Relaxed structures: SrAlGeH

One point defect at a time was put into SrAlGeH: Al vacancy; Sr vacancy. The perfect cell has 36 atoms. Its lattice was held, and the atoms relaxed.

A neutral Al vacancy in SrAlGeH (P3m1), 36-atom cell, relaxed in r2SCAN (our DFT code):
{"group": "R3m", "cell": {"a": 12.72, "c": 14.97}, "sites": [["Al", "3a", 0, 0, 0.1603], ["Al", "3a", 0, 0, 0.5127], ["Al", "18c", 0.0031, 0.3347, 0.5142], ["Ge", "9b", 0.2197, 0.1098, 0.8134], ["Ge", "9b", 0.2198, 0.4396, 0.8153], ["Ge", "9b", 0.2217, 0.1108, 0.4766], ["H", "3a", 0, 0, 0.0303], ["H", "3a", 0, 0, 0.2829], ["H", "3a", 0, 0, 0.6277], ["H", "18c", 0.0013, 0.3338, 0.2964], ["Sr", "9b", 0.1083, 0.2167, 0.9971], ["Sr", "9b", 0.1085, 0.2171, 0.3262], ["Sr", "9b", 0.1099, 0.2199, 0.6678]]}

A neutral Al vacancy in SrAlGeH (P3m1), 36-atom cell, relaxed in PBEsol (GPAW):
{"group": "R3m", "cell": {"a": 12.718, "c": 14.527}, "sites": [["Al", "3a", 0, 0, 0.1605], ["Al", "3a", 0, 0, 0.5098], ["Al", "18c", 0.0054, 0.3356, 0.5116], ["Ge", "9b", 0.2097, 0.1048, 0.8143], ["Ge", "9b", 0.2198, 0.4396, 0.8164], ["Ge", "9b", 0.2221, 0.4443, 0.1428], ["H", "3a", 0, 0, 0.0301], ["H", "3a", 0, 0, 0.2875], ["H", "3a", 0, 0, 0.63], ["H", "18c", 0.0002, 0.3329, 0.6333], ["Sr", "9b", 0.1084, 0.2168, 0.9961], ["Sr", "9b", 0.1095, 0.2191, 0.3252], ["Sr", "9b", 0.11, 0.22, 0.665]]}

A neutral Sr vacancy in SrAlGeH (P3m1), 36-atom cell, relaxed in r2SCAN (our DFT code):
{"group": "R3m", "cell": {"a": 12.72, "c": 14.97}, "sites": [["Al", "9b", 0.2131, 0.1065, 0.6316], ["Al", "9b", 0.2195, 0.1097, 0.9547], ["Al", "9b", 0.2209, 0.1105, 0.2928], ["Ge", "9b", 0.1076, 0.5538, 0.9247], ["Ge", "9b", 0.1084, 0.5542, 0.2535], ["Ge", "9b", 0.1094, 0.5547, 0.5919], ["H", "9b", 0.2206, 0.1103, 0.4085], ["H", "9b", 0.2214, 0.4428, 0.4101], ["H", "9b", 0.222, 0.4441, 0.738], ["Sr", "3a", 0, 0, 0.1117], ["Sr", "3a", 0, 0, 0.4456], ["Sr", "18c", 0.0004, 0.3315, 0.7769]]}

A neutral Sr vacancy in SrAlGeH (P3m1), 36-atom cell, relaxed in PBEsol (GPAW):
{"group": "R3m", "cell": {"a": 12.718, "c": 14.527}, "sites": [["Al", "9b", 0.2129, 0.1064, 0.6318], ["Al", "9b", 0.2193, 0.1096, 0.9499], ["Al", "9b", 0.2201, 0.1101, 0.2905], ["Ge", "9b", 0.1064, 0.5532, 0.9254], ["Ge", "9b", 0.1086, 0.5543, 0.5908], ["Ge", "9b", 0.1089, 0.5545, 0.2536], ["H", "9b", 0.2207, 0.1104, 0.4123], ["H", "9b", 0.2217, 0.1108, 0.7502], ["H", "9b", 0.222, 0.444, 0.7393], ["Sr", "3a", 0, 0, 0.1101], ["Sr", "3a", 0, 0, 0.4439], ["Sr", "18c", 0.0007, 0.3335, 0.7752]]}
